Relaxed structures: HfO2

In HfO2, every Hf atom was replaced by Ti or Zr. Each began in the structure of HfO2, and the atoms and the lattice relaxed within its symmetry.

TiO2 (Pca21), held on the lattice of HfO2, relaxed in r2SCAN (VASP):
{"group": "Pca2_1", "cell": {"a": 5.222, "b": 5.008, "c": 5.036}, "sites": [["O", "4a", 0.1227, 0.4593, 0.5306], ["O", "4a", 0.1267, 0.0376, 0.868], ["Ti", "4a", 0.0877, 0.2484, 0.2144]]}

TiO2 (Pca21), held on the lattice of HfO2, relaxed in PBEsol (Quantum ESPRESSO):
{"group": "Pca2_1", "cell": {"a": 5.223, "b": 5.018, "c": 5.041}, "sites": [["O", "4a", 0.1213, 0.4545, 0.5268], ["O", "4a", 0.1255, 0.0381, 0.8632], ["Ti", "4a", 0.1012, 0.2458, 0.223]]}
